Computed properties of Hf4Ni7PdSn4 (P-43m)

Hf4Ni7PdSn4 was modelled from HfPd2Sn (Fm-3m) by replacing 87.5% of the Pd by Ni in an ordered pattern.

We optimised the atoms and lattice with plane-wave r2SCAN in our DFT code, keeping the symmetry. For comparison we relaxed it with the hybrid HSE06 (our DFT code) and PBEsol (our DFT code).

Computing times, on virtual CPUs of a shared AMD EPYC server
Method | k-points | One run
r2SCAN (our DFT code) | 5×5×5 | 95 s on 1 CPU
r2SCAN (VASP) | 5×5×5 | not given
PBEsol (our DFT code) | 5×5×5 | 59 s on 1 CPU
r2SCAN+rVV10 (our DFT code) | 5×5×5 | 1.8 min on 2 CPUs
HSE06 (our DFT code) | 5×5×5 | 2.2 min on 12 CPUs
HISS (our DFT code) | 5×5×5 | 94 s on 12 CPUs
One run is the wall time to compute the 16-atom cell from scratch, at fixed geometry with those k-points, plus any analysis of its bands, orbitals and charges, which differs between methods.

The properties listed below are for a state with no moment on Ni. HSE06 tends to make a metal's bands too wide and its moments too large, so a GGA is often nearer to measurement. The density of states is a broadened average over interpolated bands, and can be 20% or more from the value at the Fermi level itself.

Property | r2SCAN | HSE06 | PBEsol
Formation energy (eV/atom) | −0.491 | −0.598 | −0.546
Volume per atom (Å³) | 15.45 | 15.46 | 15.23
Bulk modulus (GPa) | n/a | n/a | 170
Density of states within 0.4 eV of E_F (states/eV per atom) | 0.50 | 0.31 | 0.54
Shear modulus (GPa) | n/a | n/a | 52
Debye temperature from elasticity (K) | n/a | n/a | 287

It has no band gap in r2SCAN. It has none in HSE06 or HISS either.

At 0 K, PBEsol finds no imaginary vibration at the zone centre. Its r2SCAN energy of mixing from HfPd2Sn and HfNi2Sn in the Fm-3m structure is +12 meV/atom.

The crystal is cubic (P-43m). Its primitive cell in POSCAR format:
Hf4Ni7PdSn4
1.0
0 6.2754 0
0 0 6.2754
6.2754 0 0
Ni Pd Sn Hf
7 1 4 4
Direct
0.25 0.25 0.25
0.25 0.75 0.75
0.75 0.25 0.75
0.75 0.75 0.25
0.75 0.75 0.75
0.75 0.25 0.25
0.25 0.25 0.75
0.25 0.75 0.25
0.5035 0.4965 0.5035
0.5035 0.0035 0.9965
0.9965 0.4965 0.9965
0.9965 0.0035 0.5035
0.9956 0.0044 0.9956
0.9956 0.4956 0.5044
0.5044 0.0044 0.5044
0.5044 0.4956 0.9956